Relaxed structures: PbSiGe2

In PbSiGe2, one Si atom in 8 was replaced by B, Ga or Sb. All runs used one cell of 32 atoms, in which the atoms and the lattice relaxed.

B substituting for Si in PbSiGe2 (P-4m2), 1 in 8, relaxed in PBEsol:
{"group": "I-42m", "cell": {"a": 11.57, "c": 12.031}, "sites": [["B", "2a", 0, 0, 0], ["Ge", "8i", 0.1106, 0.1106, 0.9046], ["Ge", "8i", 0.1278, 0.1278, 0.3922], ["Ge", "16j", 0.125, 0.3739, 0.1105], ["Pb", "16j", 0.0035, 0.2446, 0.7526], ["Si", "2b", 0, 0, 0.5], ["Si", "4c", 0, 0.5, 0], ["Si", "8i", 0.2445, 0.2445, 0.9998]]}

Ga substituting for Si in PbSiGe2 (P-4m2), 1 in 8, relaxed in PBEsol:
{"group": "I-42m", "cell": {"a": 11.741, "c": 12.058}, "sites": [["Ga", "2a", 0, 0, 0], ["Ge", "8i", 0.1233, 0.1233, 0.3893], ["Ge", "8i", 0.1277, 0.1277, 0.8925], ["Ge", "16j", 0.1248, 0.3747, 0.1079], ["Pb", "16j", 0.0023, 0.2504, 0.7507], ["Si", "2b", 0, 0, 0.5], ["Si", "4c", 0, 0.5, 0], ["Si", "8i", 0.2476, 0.2476, 0.4979]]}

Sb substituting for Si in PbSiGe2 (P-4m2), 1 in 8, relaxed in PBEsol:
{"group": "I-42m", "cell": {"a": 11.858, "c": 12.071}, "sites": [["Ge", "8i", 0.1232, 0.1232, 0.3913], ["Ge", "8i", 0.1365, 0.1365, 0.8804], ["Ge", "16j", 0.1241, 0.3749, 0.6067], ["Pb", "16j", 0.0029, 0.2538, 0.252], ["Sb", "2a", 0, 0, 0], ["Si", "2b", 0, 0, 0.5], ["Si", "4c", 0, 0.5, 0], ["Si", "8i", 0.2461, 0.2461, 0.5006]]}
